Computed properties of V5P4Br4 (Cm)

The starting structure is that of Cr5Te8 (C2/m), with Cr replaced by V and Te replaced by equal parts of P and Br in one ordered arrangement.

How was it computed?
PBE: plane-wave DFT (Quantum ESPRESSO), gave the structure
MACE-MPA-0: machine-learned potential, relaxed for itself

Computing times, on virtual CPUs of a shared server
Method | k-points | One run
PBE (Quantum ESPRESSO) | 7×7×6 | 4.4 min on 16 CPUs
MACE-MPA-0 | n/a | under 1 s on 1 CPU
One run is the wall time to compute the 13-atom cell from scratch, at fixed geometry with those k-points, plus any analysis of its bands, orbitals and charges, which differs between methods.

The density of states is a broadened average over interpolated bands, and can be 20% or more from the value at the Fermi level itself. The formation energy's elemental references include the Br2 molecule and orthorhombic P. The k-mesh alone can make changes of about 3% in the density of states, so its trend here is hardly resolved.

Where are the atoms?
data_V5P4Br4
_symmetry_space_group_name_H-M 'Cm'
_symmetry_Int_Tables_number 8
_cell_length_a 12.023
_cell_length_b 6.754
_cell_length_c 8.433
_cell_angle_alpha 90
_cell_angle_beta 134.28
_cell_angle_gamma 90
loop_
_atom_site_label
_atom_site_fract_x
_atom_site_fract_y
_atom_site_fract_z
P1 0.4631 0 0.6716
P2 0.3032 0.239 0.8298
P3 0.0236 0 0.3352
V1 0.0342 0.2563 0.5598
V2 0.2259 0 0.9311
V3 0.7374 0 0.9451
V4 0.977 0 0.0244
Br1 0.5313 0 0.3257
Br2 0.2148 0.2464 0.1665
Br3 0.9372 0 0.6545

What does the calculation predict?
Formation energy (eV/atom): PBE gives −0.485, MACE-MPA-0 gives −0.482
Volume per atom (Å³): PBE gives 18.86, MACE-MPA-0 gives 19.90
Bulk modulus (GPa): MACE-MPA-0 gives 27
Density of states within 0.4 eV of E_F (states/eV per atom): PBE gives 0.59

It has no band gap in PBE, and the states at the Fermi level are mainly V d. Local-orbital LDA in the program CP2K disagrees on the formation energy, giving −0.665 eV/atom.

What is known of its stability?
At 0 K, MACE-MPA-0 finds no imaginary vibration at the zone centre.